Relaxed structures: GaBP2

Biaxial strain was applied to GaBP2 in the (10-10) plane. Positive strain is tensile. The atoms and the rest of the lattice relaxed, so that the only stress is the imposed one.

GaBP2 (P3m1), +0.8% biaxial strain in the (10-10) plane, relaxed in r2SCAN (VASP):
{"group": "Cm", "cell": {"a": 6.055, "b": 3.535, "c": 5.968, "beta": 90.07}, "sites": [["B", "2a", 0.333, 0, 0.0056], ["Ga", "2a", 0.4996, 0.5, 0.505], ["P", "2a", 0.3343, 0, 0.3392], ["P", "2a", 0.4997, 0.5, 0.9002]]}

GaBP2 (P3m1), +0.8% biaxial strain in the (10-10) plane, relaxed in PBEsol (Quantum ESPRESSO):
{"group": "Cm", "cell": {"a": 6.019, "b": 3.515, "c": 5.955, "beta": 90.06}, "sites": [["B", "2a", 0.1669, 0.5, 0.9955], ["Ga", "2a", 0.0005, 0, 0.4935], ["P", "2a", 0.0003, 0, 0.0986], ["P", "2a", 0.1657, 0.5, 0.6624]]}

GaBP2 (P3m1), +1.6% biaxial strain in the (10-10) plane, relaxed in r2SCAN (VASP):
{"group": "Cm", "cell": {"a": 6.036, "b": 3.563, "c": 6.015, "beta": 90.14}, "sites": [["B", "2a", 0.3327, 0, 0.0062], ["Ga", "2a", 0.4992, 0.5, 0.5048], ["P", "2a", 0.3353, 0, 0.339], ["P", "2a", 0.4996, 0.5, 0.9001]]}

GaBP2 (P3m1), +1.6% biaxial strain in the (10-10) plane, relaxed in PBEsol (Quantum ESPRESSO):
{"group": "Cm", "cell": {"a": 5.998, "b": 3.543, "c": 6.002, "beta": 90.13}, "sites": [["B", "2a", 0.1671, 0.5, 0.9949], ["Ga", "2a", 0.001, 0, 0.4937], ["P", "2a", 0.0006, 0, 0.0987], ["P", "2a", 0.1646, 0.5, 0.6627]]}

GaBP2 (P3m1), +2.4% biaxial strain in the (10-10) plane, relaxed in r2SCAN (VASP):
{"group": "Cm", "cell": {"a": 6.02, "b": 3.591, "c": 6.062, "beta": 90.22}, "sites": [["B", "2a", 0.3323, 0, 0.0067], ["Ga", "2a", 0.4988, 0.5, 0.5044], ["P", "2a", 0.3361, 0, 0.3388], ["P", "2a", 0.4994, 0.5, 0.9001]]}

GaBP2 (P3m1), +2.4% biaxial strain in the (10-10) plane, relaxed in PBEsol (Quantum ESPRESSO):
{"group": "Cm", "cell": {"a": 5.978, "b": 3.571, "c": 6.05, "beta": 90.21}, "sites": [["B", "2a", 0.3327, 0, 0.0057], ["Ga", "2a", 0.4985, 0.5, 0.506], ["P", "2a", 0.3363, 0, 0.337], ["P", "2a", 0.4991, 0.5, 0.9013]]}

GaBP2 (P3m1), +2.4% biaxial strain in the (10-10) plane, other dimensions held, relaxed in r2SCAN (VASP):
{"group": "Cm", "cell": {"a": 6.074, "b": 3.591, "c": 6.062, "beta": 90.0}, "sites": [["B", "2a", 0.3323, 0, 0.0069], ["Ga", "2a", 0.4993, 0.5, 0.5038], ["P", "2a", 0.3356, 0, 0.3393], ["P", "2a", 0.4995, 0.5, 0.9]]}

GaBP2 (P3m1), +2.4% biaxial strain in the (10-10) plane, other dimensions held, relaxed in PBEsol (Quantum ESPRESSO):
{"group": "Cm", "cell": {"a": 6.04, "b": 3.571, "c": 6.05, "beta": 90.0}, "sites": [["B", "2a", 0.3328, 0, 0.0059], ["Ga", "2a", 0.4989, 0.5, 0.5051], ["P", "2a", 0.3355, 0, 0.3377], ["P", "2a", 0.4996, 0.5, 0.9013]]}
